Sr2ZrSnO6 (P4mm)

This crystal was built from Sr2ZrTiO6 (P4mm) by replacing Ti by Sn.

How was it computed?
PBE: plane-wave DFT, gave the structure
SevenNet-0: machine-learned potential, relaxed for itself
r2SCAN+rVV10: meta-GGA DFT, relaxed for itself

Computing times, on virtual CPUs of a shared Intel Xeon (Granite Rapids) server
Method | k-points | One run
PBE | 9×9×4 | 50 s on 1 CPU
r2SCAN+rVV10 | 9×9×4 | 63 s on 1 CPU
SevenNet-0 | n/a | under 1 s on 1 CPU
One run is the wall time to compute the 10-atom cell from scratch, at fixed geometry with those k-points, plus any analysis of its bands, orbitals and charges, which differs between methods.

A machine-learned potential finds that this structure, once disturbed, distorts and gains at least 43 meV per atom.

Where are the atoms?
{"space_group": "P4mm (No. 99)", "abc_angstrom": [4.151, 4.151, 8.239], "angles": [90, 90, 90], "sites": [["O", "2c", 0, 0.5, 0.2448], ["O", "2c", 0, 0.5, 0.7449], ["O", "1a", 0, 0, 0.9943], ["O", "1a", 0, 0, 0.489], ["Sn", "1a", 0, 0, 0.2406], ["Sr", "1b", 0.5, 0.5, 0.9886], ["Sr", "1b", 0.5, 0.5, 0.4798], ["Zr", "1a", 0, 0, 0.7403]]}

Zr has 6 O at 2.07 to 2.09 Å; Sn has 6 O at 2.03 to 2.08 Å.

What is known of its stability?
At 0 K, SevenNet-0 finds it unstable, with imaginary vibration in a supercell of 40 atoms (down to 155i cm⁻¹).

What does the calculation predict?
Property | PBE | SevenNet-0 | r2SCAN+rVV10
Band gap (eV) | 2.41 | n/a | 3.49
Formation energy (eV/atom) | −2.706 | −2.732 | −3.077
Volume per atom (Å³) | 14.20 | 14.41 | 13.73
Bulk modulus (GPa) | n/a | 139 | n/a
Harmonic-mean electron mass (m_e) | 0.315 | n/a | 0.335

In PBE the gap is indirect; the valence edge is mainly O p.